Computed properties of MnHfF6 (P-1)

MnHfF6 was derived from MnSnF6 (R-3) by replacing Sn by Hf.

PBEsol: plane-wave DFT (our DFT code), gave the structure
G0W0@r2SCAN: many-body GW (VASP), at the PBEsol geometry
PET-OMat-S: machine-learned potential, relaxed for itself

Computing times, on virtual CPUs of a shared AMD EPYC server
Method | k-points | One run
PBEsol (our DFT code) | 5×5×3 | 2 min on 1 CPU
r2SCAN (our DFT code) | 5×5×3 | 64 s on 2 CPUs
HSE06 (our DFT code) | 3×3×2 | 2.1 min on 2 CPUs
HISS (our DFT code) | 3×3×2 | 2.2 min on 2 CPUs
G0W0@r2SCAN (VASP) | 2×2×2 | not given
PET-OMat-S | n/a | under 1 s on 1 CPU
PBEsol+DMFT (w2dynamics) | 8×8×8 | not given
One run is the wall time to compute the 16-atom cell from scratch, at fixed geometry with those k-points, plus any analysis of its bands, orbitals and charges, which differs between methods. Semilocal runs correct the energies, forces and stresses of HSE06 (our DFT code) and HISS (our DFT code) for a coarse k-mesh, and a single run's time leaves them out. DMFT's k-points and times are for primitive cells, which can have fewer atoms, and one run covers its bands and all the iterations of its loop.

The relaxed crystal lies within 0.1 Å of the higher symmetry R-3. In a test of crystals so near a higher symmetry, about one in twenty had stopped over 1 meV per atom short of its minimum. The G0W0@r2SCAN gap is rough, as its basis and k-mesh aren't fully converged. The formation energy's elemental references include antiferromagnetic fcc Mn. Bulk MnHfF6 was computed with one antiparallel order, which can lower its symmetry. At its relaxed geometry under PBEsol, the parallel order ends within 15 meV per magnetic atom, so the true order is left open.

{"space_group": "P-1 (No. 2)", "abc_angstrom": [5.789, 5.79, 5.79], "angles": [60, 60.03, 60.04], "sites": [["F", "2i", 0.2611, 0.7563, 0.2507], ["F", "2i", 0.7447, 0.2634, 0.2484], ["F", "2i", 0.2512, 0.2605, 0.7315], ["Mn", "1a", 0, 0, 0], ["Hf", "1h", 0.5, 0.5, 0.5]]}

At 0 K, PBEsol finds no imaginary vibration at the zone centre, though r2SCAN in our DFT code finds a vibration that is very soft or unstable. The hybrid HSE06 in our DFT code and the hybrid HISS in our DFT code relax the crystal into a higher symmetry, or very nearly so.

Method | Band gap (eV) | Formation energy (eV/atom) | Volume per atom (Å³) | Bulk modulus (GPa)
PBEsol | 2.65 | −3.209 | 17.17 | 35
G0W0@r2SCAN | 7.28 | n/a | n/a | n/a
PET-OMat-S | n/a | n/a | 17.77 | 61

In PBEsol the gap is indirect; the valence edge is mainly Mn d; the conduction edge is mainly Mn d. Dynamical mean-field theory (PBEsol+DMFT in w2dynamics; U = 6.8 eV and J = 0.76 eV on Mn d; a static U of 12 eV on F p) describes the paramagnet at 600 K. Such results depend on U and J, and a gap is typically 0.6 eV off. The paramagnet is an insulator, whose states are 85% Mn d just below the gap and 0% just above. It has a gap of about 5.8 eV and unscreened d moments of up to 4.9 μB.